Crystal record: Rb2Na2Cu2SbP (Pm)

This crystal was built from RbNaCuP (P21/m) by replacing 50% of the P by Sb in an ordered pattern.

How was it computed?
VASP relaxed the cell in PBEsol, with PBE PAW potentials (Na_pv, P, Cu, Rb_sv, Sb), a 500 eV cutoff, Gaussian smearing of 0.02 eV. A copy was also relaxed with the hybrid HSE06 (VASP) and r2SCAN (GPAW).

Computing times, on virtual CPUs of a shared Intel Xeon server
Method | k-points | One run
PBEsol (VASP) | 4×5×5 | not given
r2SCAN (GPAW) | 4×5×5 | 12 min on 8 CPUs
r2SCANh (VASP) | 3×3×3 | not given
HSE06 (VASP) | 3×3×3 | not given
One run is the wall time to compute the 8-atom cell from scratch, at fixed geometry with those k-points, plus any analysis of its bands, orbitals and charges, which differs between methods. Semilocal runs correct the energies, forces and stresses of r2SCANh (VASP) and HSE06 (VASP) for a coarse k-mesh, and a single run's time leaves them out.

The cell's proportions changed by 41% as it relaxed. Spin-orbit coupling is left out of the properties listed below, though the crystal holds Sb. The formation energy's elemental references include orthorhombic P. The HSE06 k-mesh is coarse, which can put its gap about 0.05 eV off.

Where are the atoms?
{"space_group": "Pm (No. 6)", "abc_angstrom": [5.626, 5.442, 7.241], "angles": [90, 110.11, 90], "sites": [["Na", "1b", 0.7801, 0.5, 0.534], ["Na", "1a", 0.235, 0, 0.512], ["Sb", "1b", 0.1566, 0.5, 0.2727], ["P", "1a", 0.8269, 0, 0.7106], ["Cu", "2c", 0.9871, 0.2392, 0.969], ["Rb", "1b", 0.4274, 0.5, 0.8317], ["Rb", "1a", 0.5997, 0, 0.201]]}

What does the calculation predict?
Property | PBEsol | HSE06 | r2SCAN
Band gap (eV) | 0.24 | 0.86 | 0.48
Formation energy (eV/atom) | −0.278 | −0.375 | n/a
Volume per atom (Å³) | 26.02 | 27.13 | 26.64
Bulk modulus (GPa) | 26 | n/a | 26
Harmonic-mean electron mass (m_e) | n/a | 0.272 | n/a

What is known of its stability?
At 0 K, PBEsol finds no imaginary vibration at the zone centre. The machine-learned potential MACE-MPA-0 relaxes the crystal into a higher symmetry, or very nearly so.